Orthorhombic TaAlAg2 from first principles

This crystal was built from TiCu (P3m1; itself made from Ti by substitution) by relaxing it anew from the CsCl type structure, then replacing Ti by Al, then relaxing it anew from a structure of space group P4/nmm, then replacing Cu by Ag, then making a 2 + 2 superlattice of Al and Ta (110) planes.

VASP relaxed the cell in PBEsol, with PBE PAW potentials (Al, Ag, Ta_pv), a 450 eV cutoff, Gaussian smearing of 0.1 eV. A copy was also relaxed with the machine-learned potential PET-OMAD-S.

Computing times, on virtual CPUs of a shared server
Method | k-points | One run
PBEsol (VASP) | 6×6×3 | 4.2 min on 2 CPUs
SCAN (VASP) | 6×6×3 | 5.9 min on 8 CPUs
PET-OMAD-S | n/a | under 1 s on 1 CPU
One run is the wall time to compute the 16-atom cell from scratch, at fixed geometry with those k-points, plus any analysis of its bands, orbitals and charges, which differs between methods.

The density of states is a broadened average over interpolated bands, and can be 20% or more from the value at the Fermi level itself.

data_TaAlAg2
_symmetry_space_group_name_H-M 'Pccm'
_symmetry_Int_Tables_number 49
_cell_length_a 6.155
_cell_length_b 9.306
_cell_length_c 4.659
_cell_angle_alpha 90
_cell_angle_beta 90
_cell_angle_gamma 90
loop_
_atom_site_label
_atom_site_fract_x
_atom_site_fract_y
_atom_site_fract_z
Ta1 0.3762 0.3792 0
Al1 0.6357 0.1392 0
Ag1 0.1123 0.6328 0
Ag2 0.148 0.1115 0

Formation energy (eV/atom): PBEsol gives 0.070, PET-OMAD-S gives 0.054
Volume per atom (Å³): PBEsol gives 16.68, PET-OMAD-S gives 16.66
Density of states within 0.4 eV of E_F (states/eV per atom): PBEsol gives 0.51

It has no band gap in PBEsol. The force field EAM disagrees on the volume per atom, giving 18.26 Å³.

At 0 K, PET-OMAD-S finds it unstable, with imaginary vibration at the zone centre (down to 37i cm⁻¹). In PBEsol it is unstable against its elements.